Relaxed structures: CrNi5

In CrNi5, every Cr atom was replaced by V or Fe. Each began in the structure of CrNi5, and the atoms and the lattice relaxed within its symmetry.

CrNi5 (P-62m), spin-polarized, relaxed in LDA (VASP) (doubtful):
{"group": "P-62m", "cell": {"a": 4.212, "c": 3.942}, "sites": [["Cr", "1a", 0, 0, 0], ["Ni", "2c", "1/3", "2/3", 0], ["Ni", "3g", 0, 0.3334, 0.5]]}

CrNi5 (P-62m), spin-polarized, relaxed in HSE06 (our DFT code) (doubtful):
{"group": "P-62m", "cell": {"a": 4.442, "c": 4.123}, "sites": [["Cr", "1a", 0, 0, 0], ["Ni", "2c", "1/3", "2/3", 0], ["Ni", "3g", 0, 0.341, 0.5]]}

CrNi5 (P-62m), spin-polarized, relaxed in HISS (our DFT code) (doubtful):
{"group": "P-62m", "cell": {"a": 4.461, "c": 4.206}, "sites": [["Cr", "1a", 0, 0, 0], ["Ni", "2c", "1/3", "2/3", 0], ["Ni", "3g", 0, 0.3371, 0.5]]}

VNi5 (P-62m), relaxed in PBEsol (our DFT code):
{"group": "P-62m", "cell": {"a": 4.294, "c": 3.989}, "sites": [["Ni", "2c", "1/3", "2/3", 0], ["Ni", "3g", 0, 0.3399, 0.5], ["V", "1a", 0, 0, 0]]}

FeNi5 (P-62m), spin-polarized, relaxed in r2SCAN (our DFT code):
{"group": "P-62m", "cell": {"a": 4.297, "c": 4.022}, "sites": [["Fe", "1a", 0, 0, 0], ["Ni", "2c", "1/3", "2/3", 0], ["Ni", "3g", 0, 0.3397, 0.5]]}

FeNi5 (P-62m), spin-polarized, relaxed in LDA (VASP):
{"group": "P-62m", "cell": {"a": 4.217, "c": 3.956}, "sites": [["Fe", "1a", 0, 0, 0], ["Ni", "2c", "1/3", "2/3", 0], ["Ni", "3g", 0, 0.3359, 0.5]]}

FeNi5 (P-62m), spin-polarized, relaxed in HSE06 (our DFT code):
{"group": "P-62m", "cell": {"a": 4.413, "c": 4.026}, "sites": [["Fe", "1a", 0, 0, 0], ["Ni", "2c", "1/3", "2/3", 0], ["Ni", "3g", 0, 0.3353, 0.5]]}

FeNi5 (P-62m), spin-polarized, relaxed in HISS (our DFT code):
{"group": "P-62m", "cell": {"a": 4.405, "c": 4.048}, "sites": [["Fe", "1a", 0, 0, 0], ["Ni", "2c", "1/3", "2/3", 0], ["Ni", "3g", 0, 0.3349, 0.5]]}
